Relaxed structures: PdTeSe

Films of PdTeSe with (001) faces were cut to different thicknesses. Each has the bulk's composition, and bare surfaces. Indices refer to the conventional cell of the ordered crystal (C2/m). The in-plane lattice was held at the bulk's, and all atoms relaxed.

The (001) surface of PdTeSe (C2/m), 5.8 Å film, relaxed in PBE (VASP):
6
Lattice="6.3152 0 0 -1.2373 3.7545 0 0 0 16.3623" pbc="T T F"
Se -0.181 2.021 6.661
Te 2.862 3.024 6.847
Pd 1.857 0.612 7.082
Pd -0.317 1.977 9.28
Te 3.756 3.319 9.515
Se 1.721 0.567 9.701

The (001) surface of PdTeSe (C2/m), 11.5 Å film, relaxed in PBE (VASP):
12
Lattice="6.3152 0 0 -1.2373 3.7545 0 0 0 22.1258" pbc="T T F"
Te 2.935 3.048 6.721
Pd 1.954 0.644 7.04
Se -0.14 2.035 6.995
Pd -0.276 1.99 9.607
Te 3.717 3.306 9.715
Se 1.915 0.631 9.756
Se 2.402 0.792 12.37
Te 5.678 1.871 12.411
Pd 3.356 3.187 12.518
Pd 2.363 0.779 15.086
Se 3.22 3.142 15.131
Te 0.145 2.129 15.405

The (001) surface of PdTeSe (C2/m), 17.3 Å film, relaxed in PBE (VASP):
18
Lattice="6.3152 0 0 -1.2373 3.7545 0 0 0 27.8894" pbc="T T F"
Te 3.339 3.182 6.723
Pd 2.352 0.775 7.044
Se 0.271 2.17 7.156
Te 3.897 3.365 9.575
Pd -0.085 2.053 9.684
Se 2.108 0.695 9.916
Te -0.581 1.89 12.354
Se 2.569 0.847 12.5
Pd 3.471 3.225 12.52
Pd 2.386 0.786 15.369
Se 3.288 3.165 15.389
Te 0.123 2.122 15.535
Se 3.749 3.317 17.973
Pd -0.373 1.958 18.205
Te 1.96 0.646 18.314
Se 5.586 1.841 20.733
Pd 3.505 3.236 20.845
Te 2.518 0.83 21.167
